Relaxed structures: YPdAl2

In YPdAl2, every Pd atom was replaced by Co, Cu or Au. Each began in the structure of YPdAl2, and the atoms and the lattice relaxed within its symmetry.

YPdAl2 (Cmcm), relaxed in PBEsol:
{"group": "Cmcm", "cell": {"a": 4.263, "b": 10.167, "c": 6.858}, "sites": [["Al", "8f", 0, 0.3575, 0.553], ["Pd", "4c", 0, 0.2099, 0.25], ["Y", "4c", 0, 0.0718, 0.75]]}

YPdAl2 (Cmcm), relaxed in r2SCAN+SOC:
{"group": "Cmcm", "cell": {"a": 4.269, "b": 10.298, "c": 6.922}, "sites": [["Al", "8f", 0, 0.3536, 0.5538], ["Pd", "4c", 0, 0.211, 0.25], ["Y", "4c", 0, 0.0692, 0.75]]}

YCuAl2 (Cmcm), relaxed in PBEsol:
{"group": "Cmcm", "cell": {"a": 4.186, "b": 10.05, "c": 6.728}, "sites": [["Al", "8f", 0, 0.3584, 0.5532], ["Cu", "4c", 0, 0.2117, 0.25], ["Y", "4c", 0, 0.0706, 0.75]]}

YAuAl2 (Cmcm), relaxed in PBEsol:
{"group": "Cmcm", "cell": {"a": 4.386, "b": 10.246, "c": 6.753}, "sites": [["Al", "8f", 0, 0.371, 0.5519], ["Au", "4c", 0, 0.2085, 0.25], ["Y", "4c", 0, 0.078, 0.75]]}

YAuAl2 (Cmcm), relaxed in r2SCAN+SOC:
{"group": "Cmcm", "cell": {"a": 4.395, "b": 10.286, "c": 6.809}, "sites": [["Al", "8f", 0, 0.3697, 0.5528], ["Au", "4c", 0, 0.2097, 0.25], ["Y", "4c", 0, 0.0768, 0.75]]}

YCoAl2 (Cmcm), held on the lattice of YPdAl2, relaxed in r2SCAN:
{"group": "Cmcm", "cell": {"a": 4.268, "b": 10.31, "c": 6.914}, "sites": [["Al", "8f", 0, 0.3321, 0.557], ["Co", "4c", 0, 0.2105, 0.25], ["Y", "4c", 0, 0.057, 0.75]]}

YCoAl2 (Cmcm), held on the lattice of YPdAl2, relaxed in PBEsol:
{"group": "Cmcm", "cell": {"a": 4.263, "b": 10.168, "c": 6.858}, "sites": [["Al", "8f", 0, 0.3364, 0.5557], ["Co", "4c", 0, 0.2095, 0.25], ["Y", "4c", 0, 0.0586, 0.75]]}
